Relaxed structures: NaLa2TaO6

In NaLa2TaO6, a fraction x of the O atoms was replaced by S. Every composition used one cell of 20 atoms with 12 of these sites, and the atoms and the lattice relaxed.

NaLa2TaSO5 (Pc), relaxed in PBEsol:
{"group": "Pc", "cell": {"a": 5.967, "b": 5.987, "c": 10.561, "beta": 120.01}, "sites": [["La", "2a", 0.3396, 0.2633, 0.2523], ["La", "2a", 0.79, 0.2884, 0.7899], ["Na", "2a", 0.0448, 0.2283, 0.5306], ["O", "2a", 0.1703, 0.3862, 0.7888], ["O", "2a", 0.2083, 0.1339, 0.0142], ["O", "2a", 0.4229, 0.4641, 0.6007], ["O", "2a", 0.5586, 0.0602, 0.8877], ["O", "2a", 0.6768, 0.4932, 0.4376], ["S", "2a", 0.8334, 0.1731, 0.2237], ["Ta", "2a", 0.4552, 0.2939, 0.9745]]}

NaLa2TaS3O3 (Pc), relaxed in PBEsol:
{"group": "Pc", "cell": {"a": 6.086, "b": 7.036, "c": 10.592, "beta": 122.84}, "sites": [["La", "2a", 0.2998, 0.3753, 0.2433], ["La", "2a", 0.8086, 0.2029, 0.7889], ["Na", "2a", 0.0964, 0.1372, 0.5647], ["O", "2a", 0.156, 0.3071, 0.7754], ["O", "2a", 0.2097, 0.1771, 0.029], ["O", "2a", 0.6575, 0.3953, 0.9082], ["S", "2a", 0.3911, 0.4133, 0.5481], ["S", "2a", 0.5728, 0.0415, 0.4213], ["S", "2a", 0.8386, 0.2195, 0.2414], ["Ta", "2a", 0.4695, 0.2566, 0.9798]]}

Na2La4Ta2S11O (P1), relaxed in PBEsol:
20
Lattice="6.3962 0.0147 -0.099 0.0148 7.2077 0.0026 -6.3814 -0.0111 9.6097" pbc="T T T"
Ta 3.14 3.542 0.02
S 5.153 2.369 0.564
S 4.103 5.775 0.562
S 2.381 3.337 2.285
La -0.263 4.457 2.375
S 0.95 6.996 2.427
La 3.568 0.682 2.503
O -1.495 6.256 3.861
S -0.895 2.204 4.199
Ta -0.044 7.142 4.673
Na -3.11 3.659 4.837
S 2.102 1.138 5.278
S 1.023 5.037 5.309
S -0.881 0.18 6.927
La 0.263 2.805 7.032
S -2.387 3.897 7.357
La -3.605 6.44 7.377
S -4.292 1.466 8.994
S -5.309 4.747 9.072
Na -0.091 7.193 9.483

NaLa2TaS6 (P21/c), relaxed in PBEsol:
{"group": "P2_1/c", "cell": {"a": 6.445, "b": 7.308, "c": 11.255, "beta": 123.19}, "sites": [["La", "4e", 0.2055, 0.6044, 0.2474], ["Na", "2a", 0, 0, 0], ["S", "4e", 0.1311, 0.6677, 0.9448], ["S", "4e", 0.281, 0.2058, 0.9331], ["S", "4e", 0.394, 0.5427, 0.7598], ["Ta", "2d", 0.5, 0, 0.5]]}
